Trigonal BeCd3ZnTe5 from first principles

This crystal was derived from MgCd3ZnTe5 (R3m; itself made from CdTe by substitution) by replacing Mg by Be.

Method
The geometry is from r2SCAN (our DFT code, 500 eV cutoff) under symmetry constraints. Single-point runs followed with the hybrid HSE06 (VASP).

Computing times, on virtual CPUs of a shared AMD EPYC server
Method | k-points | One run
r2SCAN (our DFT code) | 6×6×6 | 2 min on 1 CPU
r2SCAN0 (VASP) | 3×3×3 | not given
HSE06 (VASP) | 3×3×3 | not given
One run is the wall time to compute the 10-atom cell from scratch, at fixed geometry with those k-points, plus any analysis of its bands, orbitals and charges, which differs between methods.

Spin-orbit coupling is left out of the properties listed below, though the crystal holds Te. For the thermal conductivity, force constants were fitted to randomly displaced supercells, with k-meshes of their own, for the phonons' Boltzmann equation with three-phonon, four-phonon and isotope scattering. The crystal is perfect, ordered and at its 0 K volume, and conduction and scattering by electrons are left out. With r2SCAN or PBEsol, half of about 90 measured crystals came within a fifth and nine in ten within a factor of 2, not counting the softest and most anharmonic, for which no value is given. A random alloy can conduct several times less than an ordered one, and tens of times less if its masses differ widely. A learned potential lacks long-range dipole forces, and is typically 10 to 25% from DFT.

Structure
The crystal is trigonal (R3m). Its primitive cell in POSCAR format:
BeCd3ZnTe5
1.0
-4.4387 0 0
2.2193 -3.844 0
2.2193 1.2813 18.3608
Be Zn Cd Te
1 1 3 5
Direct
0.5974 0.7987 0.3961
0.0033 0.0017 0.005
0.2007 0.6003 0.801
0.3915 0.1957 0.5872
0.8023 0.4012 0.2035
0.9076 0.9538 0.8614
0.0988 0.5494 0.6482
0.289 0.1445 0.4335
0.5092 0.7546 0.2638
0.7002 0.3501 0.0503

Properties
Method | Band gap (eV) | Formation energy (eV/atom) | Volume per atom (Å³) | Mean lattice thermal conductivity at 300 K (W/(m K))
r2SCAN | 1.35 | −0.487 | 31.33 | 3.57
HSE06 | 1.78 | n/a | n/a | n/a

In r2SCAN the gap is direct; the valence edge is mainly Te p; the conduction edge is mainly Zn s, Te s and Cd s. r2SCAN0 typically makes a semiconductor's gap 0.7 eV too wide. The hybrid r2SCAN0 in the program VASP disagrees on the band gap, giving 2.75 eV. SOGGA in the program VASP disagrees on the formation energy, giving −0.271 eV/atom.

Stability
At 0 K, r2SCAN finds no imaginary vibration at the zone centre, though PBEsol in our DFT code finds a vibration that is very soft or unstable.